Monoclinic TaVN from first principles

This crystal was modelled from TaNbN (Cm; itself made from Ta2N by substitution) by replacing Nb by V.

How was it computed?
Structure relaxed by r2SCAN in the program VASP. Relaxed separately: the machine-learned potential MACE-MPA-0.

Computing times, on virtual CPUs of a shared Intel Xeon server
Method | k-points | One run
r2SCAN (VASP) | 7×7×6 | 3.3 min on 4 CPUs
MS2 (VASP) | 7×7×6 | 7.1 min on 2 CPUs
MACE-MPA-0 | n/a | under 1 s on 1 CPU
One run is the wall time to compute the 9-atom cell from scratch, at fixed geometry with those k-points, plus any analysis of its bands, orbitals and charges, which differs between methods.

The density of states is a broadened average over interpolated bands, and can be 20% or more from the value at the Fermi level itself.

Where are the atoms?
The crystal is monoclinic, Cm (No. 8), with a = 5.109 Å, b = 8.844 Å, c = 4.762 Å, β = 90.5°. Its sites are N 4b (0.009, 0.334, 0.508), 2a (0.984, 0, 0.989); V 2a (0.669, 0, 0.246), 4b (0.332, 0.335, 0.752); Ta 4b (0.163, 0.169, 0.245), 2a (0.341, 0, 0.756).

What does the calculation predict?
Property | r2SCAN | MACE-MPA-0
Formation energy (eV/atom) | −1.019 | −0.863
Volume per atom (Å³) | 11.95 | 12.16
Bulk modulus (GPa) | n/a | 247
Density of states within 0.4 eV of E_F (states/eV per atom) | 0.49 | n/a

It has no band gap in r2SCAN, and the states at the Fermi level are mainly V d and Ta d.

What is known of its stability?
At 0 K, MACE-MPA-0 finds no imaginary vibration in a supercell of 72 atoms.